Relaxed structures: InGaAl2N4

In InGaAl2N4, one In atom in 4 was replaced by Mg or Ge. All runs used one cell of 32 atoms, in which the atoms and the lattice relaxed.

InGaAl2N4 (P-42c), relaxed in r2SCAN (our DFT code):
{"group": "P-42c", "cell": {"a": 4.567, "c": 9.04}, "sites": [["Al", "2d", 0, 0.5, 0.25], ["Al", "2f", 0.5, 0.5, 0], ["Ga", "2e", 0, 0, 0], ["In", "2b", 0, 0.5, 0.75], ["N", "8n", 0.232, 0.2793, 0.3824]]}

InGaAl2N4 (P-42c), relaxed in PBEsol (our DFT code):
{"group": "P-42c", "cell": {"a": 4.564, "c": 9.055}, "sites": [["Al", "2d", 0, 0.5, 0.25], ["Al", "2f", 0.5, 0.5, 0], ["Ga", "2e", 0, 0, 0], ["In", "2b", 0, 0.5, 0.75], ["N", "8n", 0.2322, 0.2785, 0.3823]]}

InGaAl2N4 (P-42c), relaxed in SOGGA (VASP):
{"group": "P-42c", "cell": {"a": 4.556, "c": 9.036}, "sites": [["Al", "2d", 0, 0.5, 0.25], ["Al", "2f", 0.5, 0.5, 0], ["Ga", "2e", 0, 0, 0], ["In", "2b", 0, 0.5, 0.75], ["N", "8n", 0.2319, 0.2783, 0.3825]]}

InGaAl2N4 (P-42c), relaxed in r2SCAN+rVV10 (our DFT code):
{"group": "P-42c", "cell": {"a": 4.559, "c": 9.023}, "sites": [["Al", "2d", 0, 0.5, 0.25], ["Al", "2f", 0.5, 0.5, 0], ["Ga", "2e", 0, 0, 0], ["In", "2b", 0, 0.5, 0.75], ["N", "8n", 0.232, 0.2793, 0.3824]]}

InGaAl2N4 (P-42c), relaxed in PBE0 (our DFT code):
{"group": "P-42c", "cell": {"a": 4.558, "c": 9.036}, "sites": [["Al", "2d", 0, 0.5, 0.25], ["Al", "2f", 0.5, 0.5, 0], ["Ga", "2e", 0, 0, 0], ["In", "2b", 0, 0.5, 0.75], ["N", "8n", 0.2325, 0.2785, 0.3821]]}

InGaAl2N4 (P-42c), relaxed in HSE06 (our DFT code):
{"group": "P-42c", "cell": {"a": 4.559, "c": 9.037}, "sites": [["Al", "2d", 0, 0.5, 0.25], ["Al", "2f", 0.5, 0.5, 0], ["Ga", "2e", 0, 0, 0], ["In", "2b", 0, 0.5, 0.75], ["N", "8n", 0.2325, 0.2785, 0.3821]]}

Mg substituting for In in InGaAl2N4 (P-42c), 1 in 4, spin-polarized, relaxed in r2SCAN (our DFT code):
{"group": "F222", "cell": {"a": 9.074, "b": 9.093, "c": 18.117}, "sites": [["Al", "8g", 0, 0, 0.2495], ["Al", "8h", 0.25, 0.25, 0.0015], ["Al", "16k", 0.0003, 0.2493, 0.6242], ["Ga", "16k", 0.2477, 0.0005, 0.6239], ["In", "4a", 0, 0, 0], ["In", "4c", 0.25, 0.25, 0.25], ["In", "4d", 0.25, 0.25, 0.75], ["Mg", "4b", 0, 0, 0.5], ["N", "16k", 0.1097, 0.116, 0.316], ["N", "16k", 0.1112, 0.1162, 0.8167], ["N", "16k", 0.1323, 0.1385, 0.5644], ["N", "16k", 0.1339, 0.139, 0.0667]]}

Mg substituting for In in InGaAl2N4 (P-42c), 1 in 4, spin-polarized, relaxed in PBEsol (our DFT code):
{"group": "F222", "cell": {"a": 9.068, "b": 9.081, "c": 18.164}, "sites": [["Al", "8g", 0, 0, 0.2495], ["Al", "8h", 0.25, 0.25, 0.0005], ["Al", "16k", 0.0007, 0.2487, 0.624], ["Ga", "16k", 0.2473, 0.0011, 0.6237], ["In", "4a", 0, 0, 0], ["In", "4c", 0.25, 0.25, 0.25], ["In", "4d", 0.25, 0.25, 0.75], ["Mg", "4b", 0, 0, 0.5], ["N", "16k", 0.1105, 0.116, 0.316], ["N", "16k", 0.1114, 0.1163, 0.8167], ["N", "16k", 0.1316, 0.1374, 0.5645], ["N", "16k", 0.134, 0.1387, 0.0665]]}

Mg substituting for In in InGaAl2N4 (P-42c), 1 in 4, spin-polarized, relaxed in SOGGA (VASP):
{"group": "F222", "cell": {"a": 9.05, "b": 9.065, "c": 18.129}, "sites": [["Al", "8g", 0, 0, 0.2494], ["Al", "8h", 0.25, 0.25, 0.0005], ["Al", "16k", 0.0007, 0.2487, 0.624], ["Ga", "16k", 0.2473, 0.0011, 0.6237], ["In", "4a", 0, 0, 0], ["In", "4c", 0.25, 0.25, 0.25], ["In", "4d", 0.25, 0.25, 0.75], ["Mg", "4b", 0, 0, 0.5], ["N", "16k", 0.1106, 0.1159, 0.316], ["N", "16k", 0.1116, 0.1161, 0.8168], ["N", "16k", 0.1317, 0.1373, 0.5645], ["N", "16k", 0.1341, 0.1386, 0.0666]]}

Mg substituting for In in InGaAl2N4 (P-42c), 1 in 4, spin-polarized, relaxed in r2SCAN+rVV10 (our DFT code):
{"group": "F222", "cell": {"a": 9.057, "b": 9.079, "c": 18.086}, "sites": [["Al", "8g", 0, 0, 0.2495], ["Al", "8h", 0.25, 0.25, 0.0014], ["Al", "16k", 0.0004, 0.2492, 0.6242], ["Ga", "16k", 0.2476, 0.0006, 0.6239], ["In", "4a", 0, 0, 0], ["In", "4c", 0.25, 0.25, 0.25], ["In", "4d", 0.25, 0.25, 0.75], ["Mg", "4b", 0, 0, 0.5], ["N", "16k", 0.1098, 0.116, 0.316], ["N", "16k", 0.1112, 0.1162, 0.8167], ["N", "16k", 0.1322, 0.1383, 0.5643], ["N", "16k", 0.1339, 0.139, 0.0667]]}

Mg substituting for In in InGaAl2N4 (P-42c), 1 in 4, spin-polarized, relaxed in PBE0 (our DFT code):
{"group": "F222", "cell": {"a": 9.047, "b": 9.079, "c": 18.143}, "sites": [["Al", "8g", 0, 0, 0.2496], ["Al", "8h", 0.25, 0.25, 0.002], ["Al", "16k", 0.0004, 0.2498, 0.6246], ["Ga", "16k", 0.2483, 0.0002, 0.6244], ["In", "4a", 0, 0, 0], ["In", "4c", 0.25, 0.25, 0.25], ["In", "4d", 0.25, 0.25, 0.75], ["Mg", "4b", 0, 0, 0.5], ["N", "16k", 0.1101, 0.1164, 0.316], ["N", "16k", 0.1115, 0.1162, 0.8163], ["N", "16k", 0.1331, 0.1389, 0.5647], ["N", "16k", 0.1334, 0.1386, 0.0666]]}

Mg substituting for In in InGaAl2N4 (P-42c), 1 in 4, spin-polarized, relaxed in HSE06 (our DFT code):
{"group": "F222", "cell": {"a": 9.05, "b": 9.082, "c": 18.141}, "sites": [["Al", "8g", 0, 0, 0.2496], ["Al", "8h", 0.25, 0.25, 0.002], ["Al", "16k", 0.0004, 0.2498, 0.6246], ["Ga", "16k", 0.2482, 0.0003, 0.6244], ["In", "4a", 0, 0, 0], ["In", "4c", 0.25, 0.25, 0.25], ["In", "4d", 0.25, 0.25, 0.75], ["Mg", "4b", 0, 0, 0.5], ["N", "16k", 0.11, 0.1164, 0.316], ["N", "16k", 0.1115, 0.1162, 0.8164], ["N", "16k", 0.133, 0.1389, 0.5646], ["N", "16k", 0.1334, 0.1386, 0.0666]]}

Ge substituting for In in InGaAl2N4 (P-42c), 1 in 4, relaxed in r2SCAN (our DFT code):
{"group": "F222", "cell": {"a": 9.08, "b": 9.102, "c": 18.055}, "sites": [["Al", "8g", 0, 0, 0.2478], ["Al", "8h", 0.25, 0.25, 0.0024], ["Al", "16k", 0.0024, 0.2482, 0.8741], ["Ga", "16k", 0.2478, 0.0019, 0.8743], ["Ge", "4d", 0.25, 0.25, 0.75], ["In", "4a", 0, 0, 0], ["In", "4b", 0, 0, 0.5], ["In", "4c", 0.25, 0.25, 0.25], ["N", "16k", 0.1099, 0.1159, 0.1836], ["N", "16k", 0.1217, 0.1267, 0.691], ["N", "16k", 0.1319, 0.138, 0.4309], ["N", "16k", 0.1352, 0.1413, 0.9346]]}

Ge substituting for In in InGaAl2N4 (P-42c), 1 in 4, relaxed in PBEsol (our DFT code):
{"group": "F222", "cell": {"a": 9.08, "b": 9.098, "c": 18.078}, "sites": [["Al", "8g", 0, 0, 0.248], ["Al", "8h", 0.25, 0.25, 0.0026], ["Al", "16k", 0.0024, 0.2483, 0.8741], ["Ga", "16k", 0.2478, 0.0021, 0.8743], ["Ge", "4d", 0.25, 0.25, 0.75], ["In", "4a", 0, 0, 0], ["In", "4b", 0, 0, 0.5], ["In", "4c", 0.25, 0.25, 0.25], ["N", "16k", 0.1104, 0.116, 0.1837], ["N", "16k", 0.1219, 0.1268, 0.6909], ["N", "16k", 0.1319, 0.1374, 0.4309], ["N", "16k", 0.1351, 0.1409, 0.9346]]}

Ge substituting for In in InGaAl2N4 (P-42c), 1 in 4, relaxed in SOGGA (VASP):
{"group": "F222", "cell": {"a": 9.063, "b": 9.078, "c": 18.017}, "sites": [["Al", "8g", 0, 0, 0.2482], ["Al", "8h", 0.25, 0.25, 0.0028], ["Al", "16k", 0.0026, 0.2483, 0.874], ["Ga", "16k", 0.2477, 0.0024, 0.8742], ["Ge", "4d", 0.25, 0.25, 0.75], ["In", "4a", 0, 0, 0], ["In", "4b", 0, 0, 0.5], ["In", "4c", 0.25, 0.25, 0.25], ["N", "16k", 0.1106, 0.1158, 0.1836], ["N", "16k", 0.1225, 0.1271, 0.691], ["N", "16k", 0.1319, 0.1371, 0.4306], ["N", "16k", 0.1353, 0.141, 0.9347]]}

Ge substituting for In in InGaAl2N4 (P-42c), 1 in 4, relaxed in r2SCAN+rVV10 (our DFT code):
{"group": "F222", "cell": {"a": 9.065, "b": 9.087, "c": 18.02}, "sites": [["Al", "8g", 0, 0, 0.2479], ["Al", "8h", 0.25, 0.25, 0.0025], ["Al", "16k", 0.0025, 0.2482, 0.874], ["Ga", "16k", 0.2478, 0.002, 0.8743], ["Ge", "4d", 0.25, 0.25, 0.75], ["In", "4a", 0, 0, 0], ["In", "4b", 0, 0, 0.5], ["In", "4c", 0.25, 0.25, 0.25], ["N", "16k", 0.1099, 0.1159, 0.1836], ["N", "16k", 0.1217, 0.1267, 0.691], ["N", "16k", 0.1319, 0.1379, 0.4308], ["N", "16k", 0.1352, 0.1413, 0.9346]]}

Ge substituting for In in InGaAl2N4 (P-42c), 1 in 4, relaxed in HSE06 (our DFT code):
{"group": "F222", "cell": {"a": 9.061, "b": 9.083, "c": 18.051}, "sites": [["Al", "8g", 0, 0, 0.2478], ["Al", "8h", 0.25, 0.25, 0.0025], ["Al", "16k", 0.0024, 0.2482, 0.8741], ["Ga", "16k", 0.2478, 0.0021, 0.8742], ["Ge", "4d", 0.25, 0.25, 0.75], ["In", "4a", 0, 0, 0], ["In", "4b", 0, 0, 0.5], ["In", "4c", 0.25, 0.25, 0.25], ["N", "16k", 0.1104, 0.1162, 0.1837], ["N", "16k", 0.1223, 0.1271, 0.6911], ["N", "16k", 0.1316, 0.1374, 0.431], ["N", "16k", 0.1349, 0.1408, 0.9347]]}
